CuHgAs (P63mc)

CuHgAs was derived from CuZnAs (P63mc) by replacing Zn by Hg.

Structure relaxed by r2SCAN in our DFT code. Relaxed separately: the hybrid HSE06 (our DFT code), PBEsol (our DFT code) and the machine-learned potential PET-MAD-S 1.6.

Computing times, on virtual CPUs of a shared AMD EPYC server
Method | k-points | One run
r2SCAN (our DFT code) | 10×10×5 | 61 s on 1 CPU
r2SCAN (GPAW) | 10×10×5 | not given
PBEsol (our DFT code) | 10×10×5 | 46 s on 1 CPU
LAK (VASP) | 10×10×5 | not given
HSEsol (our DFT code) | 8×8×4 | 67 s on 4 CPUs
HSE06 (our DFT code) | 8×8×4 | 52 s on 6 CPUs
PET-MAD-S 1.6 | n/a | under 1 s on 1 CPU
One run is the wall time to compute the 6-atom cell from scratch, at fixed geometry with those k-points, plus any analysis of its bands, orbitals and charges, which differs between methods.

A machine-learned potential finds that this structure, once disturbed, distorts and gains at least 22 meV per atom. HSE06 tends to make a metal's bands too wide and its moments too large, so a GGA is often nearer to measurement. The density of states is a broadened average over interpolated bands, and can be 20% or more from the value at the Fermi level itself.

The crystal is hexagonal, P63mc (No. 186), with a = 4.176 Å, c = 8.579 Å. Its sites are Cu 2a (0, 0, 0.483); Hg 2b (1/3, 2/3, 0.147); As 2b (1/3, 2/3, 0.449).

Method | Formation energy (eV/atom) | Volume per atom (Å³) | Density of states at E_F (states/eV per atom) | Highest phonon at Γ (cm⁻¹)
r2SCAN | 0.146 | 21.59 | 0.33 | 198
HSE06 | 0.082 | 21.55 | 0.18 | 189
PBEsol | 0.165 | 21.09 | 0.33 | 205
PET-MAD-S 1.6 | 0.153 | 21.51 | n/a | 208

It has no band gap in r2SCAN. It has none in HSEsol or HSE06 either.

At 0 K, r2SCAN finds a vibration that is very soft or unstable. In r2SCAN it is unstable against its elements.